Computed properties of Co5PdAl6 (Cmmm)

Co5PdAl6 was derived from Co5PtAl6 (Cmmm) by replacing Pt by Pd.

We optimised the atoms and lattice with plane-wave r2SCAN in VASP, keeping the symmetry. For comparison we relaxed it with PBEsol (VASP).

Computing times, on virtual CPUs of a shared Intel Xeon server
Method | k-points | One run
r2SCAN (VASP) | 9×9×6 | not given
PBEsol (VASP) | 9×9×6 | not given
LAK (VASP) | 9×9×6 | not given
PBEsol+DMFT (w2dynamics) | 10×6×10 | 14 min on 16 CPUs
One run is the wall time to compute the 12-atom cell from scratch, at fixed geometry with those k-points, plus any analysis of its bands, orbitals and charges, which differs between methods. DMFT's k-points and times are for primitive cells, which can have fewer atoms, and one run covers its bands and all the iterations of its loop.

r2SCAN tends to overstate a metal's moments. Optical values are for the mean permittivity over polarisations, from direct transitions, broadened by 0.1 eV or more, and lack excitons, local fields and phonons. They have a k-mesh of their own (12×12×8), which can leave them a few per cent off. Free electrons have Gaussian fillings of 0.2 eV here, and an assumed damping of 0.1 eV. In tests on known metals, the reflectance of orange or red light was typically 5 points off, but up to 30 in coloured ones such as copper and gold. In tests on known crystals, the index and extinction at 193 nm were typically 0.1 off, and at times 0.6. The density of states is a broadened average over interpolated bands, and can be 20% or more from the value at the Fermi level itself. The spins were started parallel, and another order may lie lower.

data_Co5PdAl6
_symmetry_space_group_name_H-M 'Cmmm'
_symmetry_Int_Tables_number 65
_cell_length_a 4.057
_cell_length_b 12.176
_cell_length_c 5.771
_cell_angle_alpha 90
_cell_angle_beta 90
_cell_angle_gamma 90
loop_
_atom_site_label
_atom_site_fract_x
_atom_site_fract_y
_atom_site_fract_z
Al1 0 0.5 0.2364
Al2 0 0.1718 0.2436
Co1 0 0 0
Co2 0 0.3346 0
Co3 0 0.3342 0.5
Pd1 0 0 0.5

Property | r2SCAN | PBEsol
Formation energy (eV/atom) | −0.603 | −0.640
Spin moment per atom (μB) | 0.21 | 0.11
Volume per atom (Å³) | 11.88 | 11.76
Reflectance at 589 nm (%) | 42.6 | 46.9
Refractive index at 589 nm | 2.65 | 2.49
Extinction coefficient at 193 nm | 2.20 | 2.36
Density of states within 0.4 eV of E_F (states/eV per atom) | 0.39 | 0.52

It has no band gap in r2SCAN, and the states at the Fermi level are mainly Co d. Dynamical mean-field theory (PBEsol+DMFT in w2dynamics; U = 7.3 eV and J = 0.88 eV on Co d; U = 5.1 eV and J = 0.7 eV on Pd d) describes the paramagnet at 600 K. Such results depend on U and J. The paramagnet is a Fermi liquid. It has a mass enhancement of 1.5 and no large unscreened d moment.